Relaxed structures: VW4Si10

One point defect at a time was put into VW4Si10: Si vacancy (next to 5 Si, 1 V and 4 W); W vacancy (site 2 of 2). The perfect cell has 45 atoms. Its lattice was held, and the atoms relaxed.

VW4Si10 (Fmmm), relaxed in PBEsol:
{"group": "Fmmm", "cell": {"a": 4.508, "b": 7.808, "c": 22.513}, "sites": [["Si", "8h", 0, 0.1664, 0.5], ["Si", "16m", 0, 0.1642, 0.0979], ["Si", "16m", 0, 0.1665, 0.3005], ["V", "4a", 0, 0, 0], ["W", "8i", 0, 0, 0.1999], ["W", "8i", 0, 0, 0.4001]]}

A neutral Si vacancy (next to 5 Si, 1 V and 4 W) in VW4Si10 (Fmmm), 45-atom cell, relaxed in r2SCAN:
44
Lattice="-6.7792 3.899 0 6.7792 3.899 0 0 3.899 -11.2864" pbc="T T T"
Si -4.507 6.497 -11.274
Si 4.507 6.497 -11.274
Si -2.195 5.182 -11.234
Si 2.195 5.182 -11.234
Si 0 6.484 -11.215
Si -2.181 6.491 -9.051
Si 2.181 6.491 -9.051
W 0 7.896 -9.052
Si -2.258 9.097 -9.062
Si 2.258 9.097 -9.062
Si 0 10.532 -9.054
W -4.449 7.771 -9.046
W 4.449 7.771 -9.046
Si 0 6.47 -6.925
Si -2.215 5.186 -6.829
Si 2.215 5.186 -6.829
Si -4.517 6.499 -6.792
Si 4.517 6.499 -6.792
W -2.267 7.797 -6.759
W 2.267 7.797 -6.759
Si 0 9.099 -6.795
W 0 3.876 -6.717
Si 0 2.605 -4.526
W -2.266 3.897 -4.496
W 2.266 3.897 -4.496
Si -4.517 5.196 -4.505
Si 0 5.201 -4.516
Si 4.517 5.196 -4.505
Si -2.256 6.498 -4.521
Si 2.256 6.498 -4.521
W 0 7.795 -4.504
Si 0 1.282 -2.22
Si -2.254 2.613 -2.204
Si 2.254 2.613 -2.204
W -4.515 3.896 -2.24
W 0 3.894 -2.238
W 4.515 3.896 -2.24
Si -2.259 5.181 -2.217
Si 2.259 5.181 -2.217
Si 0 6.51 -2.233
V -2.251 3.905 -0.004
V 2.251 3.905 -0.004
Si 0 5.223 0.001
V 0 7.776 -0.049

A neutral Si vacancy (next to 5 Si, 1 V and 4 W) in VW4Si10 (Fmmm), 45-atom cell, relaxed in PBEsol:
44
Lattice="-6.7614 3.9039 0 6.7614 3.9039 0 0 3.9039 -11.2567" pbc="T T T"
Si 0 9.133 -11.252
Si -2.198 5.189 -11.21
Si 2.198 5.189 -11.21
Si -4.494 6.505 -11.244
Si 0 6.48 -11.158
Si 4.494 6.505 -11.244
Si -2.157 6.492 -9.031
Si 2.157 6.492 -9.031
W -4.436 7.782 -9.022
W 4.436 7.782 -9.022
W 0 7.909 -9.025
Si -2.254 9.111 -9.039
Si 2.254 9.111 -9.039
Si 0 10.558 -9.034
Si 0 6.468 -6.923
Si -2.215 5.194 -6.807
Si 2.215 5.194 -6.807
Si -4.504 6.505 -6.775
Si 4.504 6.505 -6.775
Si 0 9.113 -6.776
W 0 3.881 -6.702
W -2.261 7.808 -6.741
W 2.261 7.808 -6.741
Si 0 2.607 -4.51
W -2.26 3.902 -4.485
W 2.26 3.902 -4.485
Si -4.506 5.205 -4.493
Si 0 5.21 -4.504
Si 4.506 5.205 -4.493
Si -2.249 6.505 -4.51
Si 2.249 6.505 -4.51
W 0 7.806 -4.494
Si 0 1.287 -2.21
Si -2.248 2.615 -2.197
Si 2.248 2.615 -2.197
W -4.504 3.902 -2.237
W 0 3.899 -2.231
W 4.504 3.902 -2.237
Si -2.253 5.189 -2.211
Si 2.253 5.189 -2.211
Si 0 6.518 -2.223
V -2.249 3.911 -0.006
V 2.249 3.911 -0.006
V 0 7.787 -0.048

A neutral W vacancy (site 2 of 2) in VW4Si10 (Fmmm), 45-atom cell, relaxed in r2SCAN:
{"group": "Fmm2", "cell": {"a": 7.798, "b": 13.558, "c": 22.573}, "sites": [["Si", "8d", 0.1607, 0, 0.4966], ["Si", "8d", 0.1607, 0, 0.3044], ["Si", "8d", 0.1626, 0, 0.902], ["Si", "8d", 0.165, 0, 0.097], ["Si", "8d", 0.1669, 0, 0.7005], ["Si", "16e", 0.1603, 0.1636, 0.402], ["Si", "16e", 0.1643, 0.1664, 0.5979], ["Si", "16e", 0.1664, 0.166, 0.1994], ["Si", "16e", 0.1676, 0.1672, 0.9999], ["Si", "16e", 0.1676, 0.1668, 0.8006], ["V", "4a", 0, 0, 0.9994], ["V", "8c", 0, 0.1668, 0.4998], ["W", "4a", 0, 0, 0.1994], ["W", "4a", 0, 0, 0.6002], ["W", "4a", 0, 0, 0.8006], ["W", "8c", 0, 0.1649, 0.9002], ["W", "8c", 0, 0.1668, 0.0997], ["W", "8c", 0, 0.1668, 0.3001], ["W", "8c", 0, 0.1672, 0.7002]]}

A neutral W vacancy (site 2 of 2) in VW4Si10 (Fmmm), 45-atom cell, relaxed in PBEsol:
{"group": "Fmm2", "cell": {"a": 7.808, "b": 13.523, "c": 22.513}, "sites": [["Si", "8d", 0.1606, 0, 0.4963], ["Si", "8d", 0.1608, 0, 0.3047], ["Si", "8d", 0.1626, 0, 0.902], ["Si", "8d", 0.1652, 0, 0.0969], ["Si", "8d", 0.1672, 0, 0.7005], ["Si", "16e", 0.1603, 0.1632, 0.402], ["Si", "16e", 0.1645, 0.1664, 0.5979], ["Si", "16e", 0.1667, 0.166, 0.1994], ["Si", "16e", 0.1677, 0.1672, 0.9999], ["Si", "16e", 0.1679, 0.1668, 0.8005], ["V", "4a", 0, 0, 0.9994], ["V", "8c", 0, 0.1668, 0.4999], ["W", "4a", 0, 0, 0.1994], ["W", "4a", 0, 0, 0.6002], ["W", "4a", 0, 0, 0.8005], ["W", "8c", 0, 0.1651, 0.9002], ["W", "8c", 0, 0.1668, 0.0997], ["W", "8c", 0, 0.1669, 0.3], ["W", "8c", 0, 0.1673, 0.7002]]}
